Relaxed structures: Ni3S4

One point defect at a time was put into Ni3S4: Ni-on-S antisite; Ni vacancy (4-fold site); S-on-Ni antisite (4-fold site). The perfect cell has 28 atoms. Its lattice was held, and the atoms relaxed.

Ni3S4 (I41/amd), relaxed in PBEsol:
{"group": "I4_1/amd", "origin": 2, "cell": {"a": 6.58, "c": 9.306}, "sites": [["Ni", "4b", 0, 0.25, 0.375], ["Ni", "8c", 0, 0, 0], ["S", "16h", 0, 0.0171, 0.7584]]}

A neutral Ni-on-S antisite in Ni3S4 (I41/amd), 28-atom cell, relaxed in PBEsol:
28
Lattice="-5.3727 -1.8995 -3.2901 0 -5.6986 3.2901 -5.3727 3.7991 6.5802" pbc="T T T"
S -4.606 -0.86 -1.49
S -4.629 -3.809 -0.017
Ni -3.421 -1.925 0.03
Ni -6.041 0.002 0.004
Ni -2.062 0.002 0.003
S -2.078 -2.919 1.525
S -4.643 -0.882 1.521
S -7.447 0.876 1.517
Ni -3.421 -4.711 1.638
Ni -3.44 0.955 1.654
S -2.074 0.128 3.216
S -4.643 -3.94 3.287
S -7.533 -1.902 3.286
Ni -5.376 -1.904 3.282
Ni -1.377 -1.901 3.288
S -10.018 -0.138 3.294
Ni -10.43 1.911 3.311
Ni -6.759 1.895 3.283
S -4.616 1.906 3.301
S -10.018 -2.777 4.818
Ni -3.368 0.936 4.909
S -2.074 -2.978 5.009
Ni -8.726 -0.937 4.957
S -4.664 -0.891 5.037
S -7.441 0.938 5.099
Ni -3.368 -1.915 6.556
Ni -6.037 -0.003 6.574
S -7.441 -1.752 6.652

A neutral Ni vacancy (4-fold site) in Ni3S4 (I41/amd), 28-atom cell, relaxed in PBEsol:
{"group": "P-4m2", "cell": {"a": 6.58, "c": 9.306}, "sites": [["Ni", "1b", 0.5, 0.5, 0], ["Ni", "2g", 0, 0.5, 0.2492], ["Ni", "4j", 0, 0.253, 0.8765], ["Ni", "4k", 0.2492, 0.5, 0.6285], ["S", "4j", 0, 0.2318, 0.1173], ["S", "4j", 0, 0.2716, 0.6371], ["S", "4k", 0.2337, 0.5, 0.8686], ["S", "4k", 0.2677, 0.5, 0.3845]]}

A neutral S-on-Ni antisite (4-fold site) in Ni3S4 (I41/amd), 28-atom cell, relaxed in PBEsol:
28
Lattice="-5.3727 -1.8995 -3.2901 0 -5.6986 3.2901 -5.3727 3.7991 6.5802" pbc="T T T"
S -4.674 -0.886 -1.53
S -4.614 -3.793 0.013
S -7.402 -1.799 -0.022
S -2.156 -0.026 -0.04
Ni -0.019 0.004 0.009
Ni -3.42 -1.898 0.057
S -2.105 -2.902 1.562
Ni -8.69 -0.999 1.642
S -4.677 -0.865 1.56
Ni -3.295 0.919 1.597
S -7.409 -4.816 1.724
Ni -3.413 -4.711 1.667
Ni -8.699 -3.758 3.238
Ni -6.05 -5.707 3.274
S -4.67 -3.919 3.316
S -7.527 -1.875 3.319
Ni -5.387 -1.9 3.296
Ni -1.363 -1.908 3.277
S -6.251 1.914 3.484
S -7.493 -4.851 4.728
Ni -8.863 -0.96 4.922
S -4.681 -0.876 5.045
S -7.614 0.811 5.159
S -4.713 1.755 6.536
S -4.303 -3.803 6.553
S -7.601 -1.657 6.565
Ni -6.117 0 6.583
S -4.716 -0.915 8.08
